Relaxed structures: GaAl4BN6

One point defect at a time was put into GaAl4BN6: B vacancy; Ga vacancy. The perfect cell has 72 atoms. Its lattice was held, and the atoms relaxed.

GaAl4BN6 (P3), relaxed in HSE06:
{"group": "P3", "cell": {"a": 5.248, "c": 4.851}, "sites": [["Al", "1b", "1/3", "2/3", 0.5006], ["Al", "3d", 0.3468, 0.0115, 0.9972], ["B", "1c", "2/3", "1/3", 0.5035], ["Ga", "1a", 0, 0, 0.4989], ["N", "1a", 0, 0, 0.9001], ["N", "1b", "1/3", "2/3", 0.8875], ["N", "1c", "2/3", "1/3", 0.8332], ["N", "3d", 0.3811, 0.038, 0.3882]]}

A neutral B vacancy in GaAl4BN6 (P3), 72-atom cell, spin-polarized, relaxed in HSE06:
{"group": "R3", "cell": {"a": 9.091, "c": 29.104}, "sites": [["Al", "9b", 0.0001, 0.3327, 0.9168], ["Al", "9b", 0.0019, 0.3389, 0.4158], ["Al", "9b", 0.2133, 0.1058, 0.0002], ["Al", "9b", 0.2136, 0.1059, 0.6667], ["Al", "9b", 0.2139, 0.1058, 0.8339], ["Al", "9b", 0.2142, 0.1059, 0.1672], ["Al", "9b", 0.2155, 0.1071, 0.5021], ["Al", "9b", 0.2175, 0.1076, 0.3335], ["B", "3a", 0, 0, 0.0828], ["B", "3a", 0, 0, 0.2495], ["B", "3a", 0, 0, 0.5828], ["B", "3a", 0, 0, 0.7494], ["B", "3a", 0, 0, 0.916], ["Ga", "9b", 0.0004, 0.6677, 0.917], ["Ga", "9b", 0.0021, 0.6711, 0.7495], ["N", "3a", 0, 0, 0.0278], ["N", "3a", 0, 0, 0.1944], ["N", "3a", 0, 0, 0.3544], ["N", "3a", 0, 0, 0.5277], ["N", "3a", 0, 0, 0.6943], ["N", "3a", 0, 0, 0.8611], ["N", "9b", 0.0002, 0.3325, 0.8527], ["N", "9b", 0.0004, 0.6658, 0.3496], ["N", "9b", 0.0004, 0.6682, 0.8506], ["N", "9b", 0.0006, 0.335, 0.3516], ["N", "9b", 0.1927, 0.0913, 0.7686], ["N", "9b", 0.193, 0.0916, 0.9354], ["N", "9b", 0.1935, 0.092, 0.6017], ["N", "9b", 0.1936, 0.0923, 0.102], ["N", "9b", 0.1944, 0.0923, 0.2683], ["N", "9b", 0.2156, 0.44, 0.1047]]}

A neutral B vacancy in GaAl4BN6 (P3), 72-atom cell, spin-polarized, relaxed in PBEsol:
{"group": "R3", "cell": {"a": 9.112, "c": 29.203}, "sites": [["Al", "9b", 0.0007, 0.3338, 0.5835], ["Al", "9b", 0.0018, 0.338, 0.4158], ["Al", "9b", 0.2132, 0.1059, 0.0002], ["Al", "9b", 0.2133, 0.106, 0.6667], ["Al", "9b", 0.2138, 0.1058, 0.8339], ["Al", "9b", 0.2142, 0.1059, 0.1673], ["Al", "9b", 0.2154, 0.1072, 0.5017], ["Al", "9b", 0.2175, 0.1078, 0.3336], ["B", "3a", 0, 0, 0.0827], ["B", "3a", 0, 0, 0.2495], ["B", "3a", 0, 0, 0.5826], ["B", "3a", 0, 0, 0.7494], ["B", "3a", 0, 0, 0.9159], ["Ga", "9b", 0.0001, 0.6675, 0.917], ["Ga", "9b", 0.0016, 0.6702, 0.7496], ["N", "3a", 0, 0, 0.028], ["N", "3a", 0, 0, 0.1946], ["N", "3a", 0, 0, 0.3542], ["N", "3a", 0, 0, 0.5279], ["N", "3a", 0, 0, 0.6945], ["N", "3a", 0, 0, 0.8613], ["N", "9b", 0.0001, 0.3324, 0.8527], ["N", "9b", 0.0004, 0.6657, 0.3498], ["N", "9b", 0.0005, 0.6683, 0.8507], ["N", "9b", 0.0007, 0.3351, 0.3516], ["N", "9b", 0.1921, 0.0914, 0.7685], ["N", "9b", 0.1924, 0.0915, 0.9354], ["N", "9b", 0.1927, 0.0918, 0.102], ["N", "9b", 0.1929, 0.0919, 0.6017], ["N", "9b", 0.1937, 0.0922, 0.2683], ["N", "9b", 0.2162, 0.4402, 0.1046]]}

A neutral B vacancy in GaAl4BN6 (P3), 72-atom cell, spin-polarized, relaxed in r2SCAN:
{"group": "R3", "cell": {"a": 9.106, "c": 29.171}, "sites": [["Al", "9b", 0.0006, 0.3339, 0.5834], ["Al", "9b", 0.0017, 0.3384, 0.4157], ["Al", "9b", 0.2136, 0.106, 0.0003], ["Al", "9b", 0.2138, 0.1061, 0.6667], ["Al", "9b", 0.2142, 0.1059, 0.8339], ["Al", "9b", 0.2145, 0.1061, 0.1673], ["Al", "9b", 0.2157, 0.1072, 0.5019], ["Al", "9b", 0.218, 0.1079, 0.3335], ["B", "3a", 0, 0, 0.0827], ["B", "3a", 0, 0, 0.2494], ["B", "3a", 0, 0, 0.5827], ["B", "3a", 0, 0, 0.7494], ["B", "3a", 0, 0, 0.916], ["Ga", "9b", 0.0002, 0.6676, 0.917], ["Ga", "9b", 0.0018, 0.6706, 0.7495], ["N", "3a", 0, 0, 0.0277], ["N", "3a", 0, 0, 0.1942], ["N", "3a", 0, 0, 0.3536], ["N", "3a", 0, 0, 0.5275], ["N", "3a", 0, 0, 0.6941], ["N", "3a", 0, 0, 0.8609], ["N", "9b", 0.0001, 0.3324, 0.8527], ["N", "9b", 0.0004, 0.6658, 0.3497], ["N", "9b", 0.0004, 0.6682, 0.8507], ["N", "9b", 0.0006, 0.335, 0.3517], ["N", "9b", 0.1932, 0.0915, 0.7686], ["N", "9b", 0.1935, 0.0917, 0.9355], ["N", "9b", 0.1939, 0.0921, 0.6018], ["N", "9b", 0.194, 0.0924, 0.1021], ["N", "9b", 0.1949, 0.0925, 0.2683], ["N", "9b", 0.2154, 0.4393, 0.1048]]}

A neutral Ga vacancy in GaAl4BN6 (P3), 72-atom cell, spin-polarized, relaxed in HSE06:
{"group": "R3", "cell": {"a": 9.091, "c": 29.104}, "sites": [["Al", "9b", 0.0009, 0.6673, 0.2501], ["Al", "9b", 0.0035, 0.6701, 0.7487], ["Al", "9b", 0.2125, 0.4389, 0.5012], ["Al", "9b", 0.2135, 0.4392, 0.6666], ["Al", "9b", 0.214, 0.4394, 0.8338], ["Al", "9b", 0.2146, 0.4396, 0.0001], ["Al", "9b", 0.2151, 0.4435, 0.335], ["Al", "9b", 0.2152, 0.4397, 0.1676], ["B", "9b", 0.0007, 0.3325, 0.2495], ["B", "9b", 0.0018, 0.3404, 0.7487], ["Ga", "3a", 0, 0, 0.0831], ["Ga", "3a", 0, 0, 0.2501], ["Ga", "3a", 0, 0, 0.4166], ["Ga", "3a", 0, 0, 0.5854], ["Ga", "3a", 0, 0, 0.9164], ["N", "3a", 0, 0, 0.0164], ["N", "3a", 0, 0, 0.1831], ["N", "3a", 0, 0, 0.35], ["N", "3a", 0, 0, 0.5172], ["N", "3a", 0, 0, 0.6816], ["N", "3a", 0, 0, 0.8484], ["N", "9b", 0.0002, 0.6678, 0.8522], ["N", "9b", 0.0005, 0.6671, 0.685], ["N", "9b", 0.0006, 0.3325, 0.1946], ["N", "9b", 0.0007, 0.3358, 0.6944], ["N", "9b", 0.1725, 0.3925, 0.437], ["N", "9b", 0.192, 0.4232, 0.2688], ["N", "9b", 0.1931, 0.4255, 0.7685], ["N", "9b", 0.1937, 0.4259, 0.6015], ["N", "9b", 0.1944, 0.4256, 0.9352], ["N", "9b", 0.1971, 0.4246, 0.1021]]}

A neutral Ga vacancy in GaAl4BN6 (P3), 72-atom cell, spin-polarized, relaxed in PBEsol:
{"group": "R3", "cell": {"a": 9.112, "c": 29.203}, "sites": [["Al", "9b", 0.0001, 0.6671, 0.5834], ["Al", "9b", 0.0025, 0.6639, 0.4158], ["Al", "9b", 0.2125, 0.4391, 0.5003], ["Al", "9b", 0.2131, 0.4397, 0.3349], ["Al", "9b", 0.2136, 0.4397, 0.6667], ["Al", "9b", 0.2138, 0.4393, 0.8339], ["Al", "9b", 0.2148, 0.4395, 0.0003], ["Al", "9b", 0.2149, 0.4397, 0.1674], ["B", "9b", 0.0007, 0.334, 0.9161], ["B", "9b", 0.001, 0.3385, 0.749], ["Ga", "3a", 0, 0, 0.0833], ["Ga", "3a", 0, 0, 0.2501], ["Ga", "3a", 0, 0, 0.4168], ["Ga", "3a", 0, 0, 0.5849], ["Ga", "3a", 0, 0, 0.9161], ["N", "3a", 0, 0, 0.0167], ["N", "3a", 0, 0, 0.1834], ["N", "3a", 0, 0, 0.3502], ["N", "3a", 0, 0, 0.5174], ["N", "3a", 0, 0, 0.6798], ["N", "3a", 0, 0, 0.8487], ["N", "9b", 0.0002, 0.6678, 0.8522], ["N", "9b", 0.0005, 0.3344, 0.8615], ["N", "9b", 0.0008, 0.6674, 0.6851], ["N", "9b", 0.0009, 0.336, 0.6946], ["N", "9b", 0.1728, 0.3938, 0.4367], ["N", "9b", 0.1918, 0.4235, 0.2689], ["N", "9b", 0.1925, 0.4255, 0.7686], ["N", "9b", 0.1931, 0.426, 0.6016], ["N", "9b", 0.1937, 0.4254, 0.9352], ["N", "9b", 0.1971, 0.4249, 0.102]]}

A neutral Ga vacancy in GaAl4BN6 (P3), 72-atom cell, spin-polarized, relaxed in r2SCAN:
{"group": "R3", "cell": {"a": 9.106, "c": 29.171}, "sites": [["Al", "9b", 0.0007, 0.667, 0.25], ["Al", "9b", 0.0008, 0.6635, 0.4154], ["Al", "9b", 0.2129, 0.4392, 0.5008], ["Al", "9b", 0.2139, 0.4395, 0.6667], ["Al", "9b", 0.2142, 0.4394, 0.8339], ["Al", "9b", 0.2145, 0.442, 0.335], ["Al", "9b", 0.2149, 0.4397, 0.0002], ["Al", "9b", 0.2153, 0.4398, 0.1675], ["B", "9b", 0.0005, 0.3327, 0.2494], ["B", "9b", 0.0013, 0.3392, 0.7488], ["Ga", "3a", 0, 0, 0.0832], ["Ga", "3a", 0, 0, 0.2501], ["Ga", "3a", 0, 0, 0.4167], ["Ga", "3a", 0, 0, 0.5851], ["Ga", "3a", 0, 0, 0.9163], ["N", "3a", 0, 0, 0.0165], ["N", "3a", 0, 0, 0.1832], ["N", "3a", 0, 0, 0.3501], ["N", "3a", 0, 0, 0.5173], ["N", "3a", 0, 0, 0.6811], ["N", "3a", 0, 0, 0.8486], ["N", "9b", 0.0001, 0.6678, 0.8522], ["N", "9b", 0.0006, 0.3327, 0.1944], ["N", "9b", 0.0006, 0.6672, 0.6851], ["N", "9b", 0.0008, 0.3359, 0.6942], ["N", "9b", 0.1736, 0.3939, 0.4369], ["N", "9b", 0.1927, 0.4237, 0.269], ["N", "9b", 0.1936, 0.4256, 0.7687], ["N", "9b", 0.1942, 0.4261, 0.6017], ["N", "9b", 0.1948, 0.4257, 0.9353], ["N", "9b", 0.1977, 0.4249, 0.1022]]}
